Relaxed structures: Ba3Ac

One point defect at a time was put into Ba3Ac: Ba vacancy; Ac vacancy. The perfect cell has 24 atoms. Its lattice was held, and the atoms relaxed.

Ba3Ac (P63/mmc), relaxed in r2SCAN+D3(BJ):
{"group": "P6_3/mmc", "cell": {"a": 8.601, "c": 6.889}, "sites": [["Ac", "2c", "1/3", "2/3", 0.25], ["Ba", "6h", 0.1706, 0.3412, 0.75]]}

A neutral Ba vacancy in Ba3Ac (P63/mmc), 24-atom cell, relaxed in r2SCAN:
23
Lattice="-4.3669 -7.5637 7.0249 8.7338 0 7.0249 -4.3669 7.5637 7.0249" pbc="T T T"
Ba 0.06 -2.517 5.199
Ba -2.15 1.31 5.339
Ac 0.072 -4.968 8.552
Ba 0.148 2.662 8.637
Ba -2.338 -1.284 8.681
Ba 2.226 -1.176 8.655
Ac -4.343 2.535 8.781
Ba -4.273 -5.048 8.908
Ba 6.453 -1.383 8.881
Ba -1.987 6.36 8.925
Ac 4.467 2.546 9.01
Ba -0.242 -2.821 12.223
Ba -2.167 1.306 12.151
Ba -6.554 1.396 12.213
Ac 4.249 -2.589 12.294
Ac -4.46 -2.332 12.268
Ac 0.118 4.867 12.32
Ba 1.803 -6.363 12.364
Ba 2.299 1.19 12.374
Ba 4.415 5.034 12.436
Ba 2.197 -1.359 15.786
Ba -2.145 -1.238 15.806
Ba -0.078 2.582 15.826

A neutral Ba vacancy in Ba3Ac (P63/mmc), 24-atom cell, relaxed in PBEsol:
23
Lattice="-4.2148 -7.3002 6.7148 8.4295 0 6.7148 -4.2148 7.3002 6.7148" pbc="T T T"
Ba 0.028 -2.449 4.998
Ba -2.107 1.249 5.074
Ac 0.032 -4.823 8.273
Ba -2.208 -1.235 8.344
Ba 2.157 -1.171 8.29
Ba 0.099 2.528 8.29
Ba 6.256 -1.294 8.443
Ac -4.198 2.443 8.394
Ba -4.15 -4.847 8.497
Ac 4.269 2.439 8.514
Ba -1.976 6.122 8.497
Ba -0.148 -2.639 11.723
Ac -4.263 -2.321 11.741
Ba -6.308 1.29 11.718
Ba -2.12 1.26 11.682
Ba 1.855 -6.108 11.779
Ac 4.141 -2.476 11.751
Ba 2.178 1.192 11.783
Ac 0.073 4.769 11.761
Ba 4.246 4.834 11.82
Ba 2.134 -1.276 15.101
Ba -2.107 -1.217 15.108
Ba -0.038 2.486 15.116

A neutral Ac vacancy in Ba3Ac (P63/mmc), 24-atom cell, relaxed in r2SCAN:
{"group": "R32", "cell": {"a": 15.127, "c": 21.075}, "sites": [["Ac", "6c", 0, 0, 0.338], ["Ac", "9e", 0, 0.6716, 0.5], ["Ba", "9d", 0, 0.5007, 0], ["Ba", "9e", 0, 0.1655, 0.5], ["Ba", "18f", 0.0006, 0.5066, 0.6687], ["Ba", "18f", 0.0059, 0.1645, 0.8326]]}

A neutral Ac vacancy in Ba3Ac (P63/mmc), 24-atom cell, relaxed in PBEsol:
{"group": "R32", "cell": {"a": 14.6, "c": 20.144}, "sites": [["Ac", "6c", 0, 0, 0.3352], ["Ac", "9e", 0, 0.669, 0.5], ["Ba", "9d", 0, 0.5008, 0], ["Ba", "9e", 0, 0.1638, 0.5], ["Ba", "18f", 0.0002, 0.5057, 0.3322], ["Ba", "18f", 0.0028, 0.1639, 0.8333]]}

A neutral Ac vacancy in Ba3Ac (P63/mmc), 24-atom cell, relaxed in r2SCAN+D3(BJ):
{"group": "R32", "cell": {"a": 14.898, "c": 20.667}, "sites": [["Ac", "6c", 0, 0, 0.339], ["Ac", "9e", 0, 0.6726, 0.5], ["Ba", "9d", 0, 0.5004, 0], ["Ba", "9e", 0, 0.1668, 0.5], ["Ba", "18f", 0.0033, 0.5075, 0.6692], ["Ba", "18f", 0.0077, 0.1646, 0.833]]}
